Tetragonal W2Al from first principles

This crystal was built from W2B (I4/mcm) by replacing B by Al.

The geometry is from PBEsol (our DFT code, 420 eV cutoff) under symmetry constraints. Values from the hybrid HSE06 (our DFT code) and the machine-learned potential PET-OMat-S follow a separate relaxation.

Computing times, on virtual CPUs of a shared AMD EPYC server
Method | k-points | One run
PBEsol (our DFT code) | 10×10×10 | 25 s on 1 CPU
r2SCAN (our DFT code) | 10×10×10 | 23 s on 1 CPU
TM (VASP) | 10×10×10 | not given
HSE06 (our DFT code) | 8×8×8 | 27 s on 6 CPUs
HSE12s (our DFT code) | 8×8×8 | 40 s on 4 CPUs
PET-OMat-S | n/a | under 1 s on 1 CPU
One run is the wall time to compute the 6-atom cell from scratch, at fixed geometry with those k-points, plus any analysis of its bands, orbitals and charges, which differs between methods.

HSE06 tends to make a metal's bands too wide and its moments too large, so a GGA is often nearer to measurement. The density of states is a broadened average over interpolated bands, and can be 20% or more from the value at the Fermi level itself.

The crystal is tetragonal (I4/mcm). Its primitive cell in JSON:
{"lattice_angstrom": [[-3.0229, 3.0229, 2.4809], [3.0229, -3.0229, 2.4809], [3.0229, 3.0229, -2.4809]], "species": ["Al", "Al", "W", "W", "W", "W"], "fractional": [[0.25, 0.25, 0.0], [0.75, 0.75, 0.0], [0.6553, 0.1553, 0.8106], [0.3447, 0.8447, 0.1894], [0.1553, 0.3447, 0.5], [0.8447, 0.6553, 0.5]]}

At 0 K, PBEsol finds no imaginary vibration at the zone centre. In PBEsol it is unstable against its elements.

Formation energy (eV/atom): PBEsol gives 0.201, HSE06 gives 0.215, PET-OMat-S gives 0.167
Volume per atom (Å³): PBEsol gives 15.11, HSE06 gives 15.15, PET-OMat-S gives 15.58
Bulk modulus (GPa): PBEsol gives 244, HSE06 gives 258, PET-OMat-S gives 219
Density of states at E_F (states/eV per atom): PBEsol gives 0.63, HSE06 gives 0.36
Shear modulus (GPa): PBEsol gives 112, HSE06 gives 125, PET-OMat-S gives 92
Debye temperature from elasticity (K): PBEsol gives 374, HSE06 gives 396, PET-OMat-S gives 341

It has no band gap in PBEsol, and the states at the Fermi level are mainly W d. It has none in HSE06 or HSE12s either.